MoNb5N6 (P-62m)

This crystal was built from TaNb5N6 (P-62m; itself made from NbN by substitution) by replacing Ta by Mo.

Method
We optimised the atoms and lattice with plane-wave r2SCAN in our DFT code, keeping the symmetry. For comparison we relaxed it with the hybrid HSE06 (our DFT code) and PBEsol (our DFT code).

Computing times, on virtual CPUs of a shared AMD EPYC server
Method | k-points | One run
r2SCAN (our DFT code) | 7×7×6 | 47 s on 1 CPU
PBEsol (our DFT code) | 7×7×6 | 32 s on 1 CPU
r2SCAN+D3(BJ) (our DFT code) | 7×7×6 | 23 s on 1 CPU
rMS-RPBEl (VASP) | 7×7×6 | not given
HSE06 (our DFT code) | 7×7×6 | 57 s on 6 CPUs
HSEsol (our DFT code) | 7×7×6 | 61 s on 6 CPUs
One run is the wall time to compute the 12-atom cell from scratch, at fixed geometry with those k-points, plus any analysis of its bands, orbitals and charges, which differs between methods.

The resistivity is only the part that phonons cause in a perfect, ordered crystal, by the Boltzmann equation with harmonic phonons and no thermal expansion. In tests, half of 74 compounds measured 1.1 to 2 times r2SCAN's value, or 1.2 to 2.1 times PBEsol's, in part from their defects. A quarter measured more, carbides often several times as much, and a few about a third less than was computed. The mean over directions is the inverse of the mean conductivity, and is near a polycrystal's value. HSE06 tends to make a metal's bands too wide and its moments too large, so a GGA is often nearer to measurement.

Structure
The crystal is hexagonal (P-62m). Its primitive cell in fractional coordinates:
a, b, c = 5.116, 5.116, 5.582 Å; α, β, γ = 90°, 90°, 120°
N 0 0.6689 0.7466
N 0 0.6689 0.2534
N 0.6689 0 0.7466
N 0.6689 0 0.2534
N 0.3311 0.3311 0.7466
N 0.3311 0.3311 0.2534
Nb 0.3343 0 0
Nb 0 0.3343 0
Nb 0.6667 0.3333 0.5
Nb 0.6657 0.6657 0
Nb 0.3333 0.6667 0.5
Mo 0 0 0.5

Properties
Formation energy (eV/atom): r2SCAN gives −1.151, HSE06 gives −1.093, PBEsol gives −1.165
Volume per atom (Å³): r2SCAN gives 10.54, HSE06 gives 10.33, PBEsol gives 10.33
Resistivity from phonons at 300 K (mean over directions), in μΩ cm: r2SCAN gives 17.3, PBEsol gives 16.6
Bulk modulus (GPa): PBEsol gives 348

It has no band gap in r2SCAN, and the states at the Fermi level are mainly Nb d and Mo d. It has none in HSE06 or HSEsol either.

Stability
At 0 K, r2SCAN finds no imaginary vibration in a supercell of 96 atoms.